Relaxed structures: Pt3Ni2Al

Films of Pt3Ni2Al with (010) faces were cut to different thicknesses. Each has the bulk's composition, and bare surfaces. Indices refer to the conventional cell of the ordered crystal (Cmmm). On the tetragonal axes of the simpler crystal in which Al and Ni aren't told apart, (010) is of the type {110}. The in-plane lattice was held at the bulk's, and all atoms relaxed.

The (010) surface of Pt3Ni2Al (Cmmm), 5.8 Å film, spin-polarized, relaxed in PBEsol:
12
Lattice="7.0951 0 0 0 3.8575 0 0 0 16.9774" pbc="T T F"
Al 3.548 0 6.532
Pt 1.804 1.929 6.612
Pt 5.291 1.929 6.612
Ni 0 0 6.665
Pt 1.779 0 8.489
Pt 5.317 0 8.489
Ni 0 1.929 8.489
Ni 3.548 1.929 8.489
Ni 0 0 10.312
Al 3.548 0 10.445
Pt 1.804 1.929 10.365
Pt 5.291 1.929 10.365

The (010) surface of Pt3Ni2Al (Cmmm), 5.8 Å film, spin-polarized, relaxed in r2SCAN (doubtful):
12
Lattice="7.072 0 0 0 3.9002 0 0 0 16.9774" pbc="T T F"
Al 3.536 0 6.482
Ni 0 0 6.638
Pt 1.896 1.95 6.561
Pt 5.176 1.95 6.561
Pt 1.737 0 8.489
Pt 5.335 0 8.489
Ni 0 1.95 8.489
Ni 3.536 1.95 8.489
Ni 0 0 10.34
Pt 1.896 1.95 10.416
Pt 5.176 1.95 10.416
Al 3.536 0 10.496

The (010) surface of Pt3Ni2Al (Cmmm), 11.6 Å film, spin-polarized, relaxed in PBEsol:
24
Lattice="7.0951 0 0 0 3.8575 0 0 0 22.7715" pbc="T T F"
Ni 0 0 6.63
Al 3.548 0 6.574
Pt 1.81 1.929 6.604
Pt 5.286 1.929 6.604
Ni 0 1.929 8.443
Pt 1.735 0 8.503
Pt 5.36 0 8.503
Ni 3.548 1.929 8.49
Al 3.548 0 10.297
Pt 1.804 1.929 10.431
Pt 5.291 1.929 10.431
Ni 0 0 10.469
Pt 1.804 0 12.341
Pt 5.291 0 12.341
Ni 0 1.929 12.303
Al 3.548 1.929 12.474
Ni 0 0 14.329
Ni 3.548 0 14.282
Pt 1.735 1.929 14.269
Pt 5.36 1.929 14.269
Ni 0 1.929 16.142
Pt 1.81 0 16.167
Pt 5.286 0 16.167
Al 3.548 1.929 16.197

The (010) surface of Pt3Ni2Al (Cmmm), 11.6 Å film, spin-polarized, relaxed in r2SCAN (doubtful):
24
Lattice="7.072 0 0 0 3.9002 0 0 0 22.7715" pbc="T T F"
Al 3.536 0 6.514
Pt 1.89 1.95 6.54
Pt 5.182 1.95 6.54
Ni 0 0 6.579
Ni 0 1.95 8.341
Pt 1.731 0 8.465
Pt 5.341 0 8.465
Ni 3.536 1.95 8.503
Al 3.536 0 10.305
Ni 0 0 10.444
Pt 1.779 1.95 10.41
Pt 5.293 1.95 10.41
Ni 0 1.95 12.328
Pt 1.779 0 12.362
Pt 5.293 0 12.362
Al 3.536 1.95 12.466
Ni 3.536 0 14.269
Pt 1.731 1.95 14.306
Pt 5.341 1.95 14.306
Ni 0 0 14.43
Pt 1.89 0 16.232
Pt 5.182 0 16.232
Ni 0 1.95 16.192
Al 3.536 1.95 16.258

The (010) surface of Pt3Ni2Al (Cmmm), 17.4 Å film, spin-polarized, relaxed in PBEsol:
36
Lattice="7.0951 0 0 0 3.8575 0 0 0 28.5657" pbc="T T F"
Ni 0 0 6.632
Al 3.548 0 6.572
Pt 1.799 1.929 6.606
Pt 5.297 1.929 6.606
Pt 1.74 0 8.499
Pt 5.355 0 8.499
Ni 0 1.929 8.459
Ni 3.548 1.929 8.48
Al 3.548 0 10.31
Pt 1.816 1.929 10.426
Pt 5.279 1.929 10.426
Ni 0 0 10.456
Pt 1.8 0 12.339
Pt 5.296 0 12.339
Ni 0 1.929 12.284
Al 3.548 1.929 12.499
Ni 0 0 14.283
Ni 3.548 0 14.283
Pt 1.702 1.929 14.283
Pt 5.394 1.929 14.283
Al 3.548 1.929 16.067
Pt 1.8 0 16.226
Pt 5.296 0 16.226
Ni 0 1.929 16.282
Ni 0 0 18.109
Pt 1.816 1.929 18.14
Pt 5.279 1.929 18.14
Al 3.548 0 18.256
Pt 1.74 0 20.066
Pt 5.355 0 20.066
Ni 0 1.929 20.107
Ni 3.548 1.929 20.085
Ni 0 0 21.934
Al 3.548 0 21.994
Pt 1.799 1.929 21.96
Pt 5.297 1.929 21.96

The (010) surface of Pt3Ni2Al (Cmmm), 17.4 Å film, spin-polarized, relaxed in r2SCAN (doubtful):
36
Lattice="7.072 0 0 0 3.9002 0 0 0 28.5657" pbc="T T F"
Ni 0 0 6.545
Al 3.536 0 6.484
Pt 1.885 1.95 6.508
Pt 5.187 1.95 6.508
Ni 0 1.95 8.31
Pt 1.725 0 8.433
Pt 5.347 0 8.433
Ni 3.536 1.95 8.465
Al 3.536 0 10.269
Ni 0 0 10.422
Pt 1.782 1.95 10.373
Pt 5.29 1.95 10.373
Pt 1.793 0 12.321
Pt 5.279 0 12.321
Ni 0 1.95 12.3
Al 3.536 1.95 12.449
Ni 0 0 14.283
Ni 3.536 0 14.283
Pt 1.739 1.95 14.283
Pt 5.333 1.95 14.283
Al 3.536 1.95 16.117
Pt 1.793 0 16.244
Pt 5.279 0 16.244
Ni 0 1.95 16.266
Ni 0 0 18.143
Pt 1.782 1.95 18.192
Pt 5.29 1.95 18.192
Al 3.536 0 18.297
Pt 1.725 0 20.133
Pt 5.347 0 20.133
Ni 3.536 1.95 20.101
Ni 0 1.95 20.256
Ni 0 0 22.021
Al 3.536 0 22.081
Pt 1.885 1.95 22.058
Pt 5.187 1.95 22.058
